Relaxed structures: ScMo5

In ScMo5, every Mo atom was replaced by Nb, Ta or W. Each began in the structure of ScMo5, and the atoms and the lattice relaxed within its symmetry.

ScNb5 (Cmmm), relaxed in PBEsol:
{"group": "Cmmm", "cell": {"a": 4.691, "b": 9.856, "c": 4.7}, "sites": [["Nb", "2c", 0, 0.5, 0.5], ["Nb", "4i", 0, 0.3253, 0], ["Nb", "4j", 0, 0.1758, 0.5], ["Sc", "2a", 0, 0, 0]]}

ScTa5 (Cmmm), relaxed in PBEsol:
{"group": "Cmmm", "cell": {"a": 4.704, "b": 9.837, "c": 4.725}, "sites": [["Sc", "2a", 0, 0, 0], ["Ta", "2c", 0, 0.5, 0.5], ["Ta", "4i", 0, 0.3258, 0], ["Ta", "4j", 0, 0.1748, 0.5]]}

ScW5 (Cmmm), relaxed in PBEsol:
{"group": "Cmmm", "cell": {"a": 4.462, "b": 9.618, "c": 4.501}, "sites": [["Sc", "2a", 0, 0, 0], ["W", "2c", 0, 0.5, 0.5], ["W", "4i", 0, 0.3256, 0], ["W", "4j", 0, 0.1709, 0.5]]}

ScTa5 (Cmmm), held on the lattice of ScMo5, relaxed in r2SCAN:
{"group": "Cmmm", "cell": {"a": 4.46, "b": 9.673, "c": 4.507}, "sites": [["Sc", "2a", 0, 0, 0], ["Ta", "2c", 0, 0.5, 0.5], ["Ta", "4i", 0, 0.329, 0], ["Ta", "4j", 0, 0.1716, 0.5]]}

ScTa5 (Cmmm), held on the lattice of ScMo5, relaxed in PBEsol:
{"group": "Cmmm", "cell": {"a": 4.433, "b": 9.576, "c": 4.47}, "sites": [["Sc", "2a", 0, 0, 0], ["Ta", "2c", 0, 0.5, 0.5], ["Ta", "4i", 0, 0.3291, 0], ["Ta", "4j", 0, 0.1707, 0.5]]}
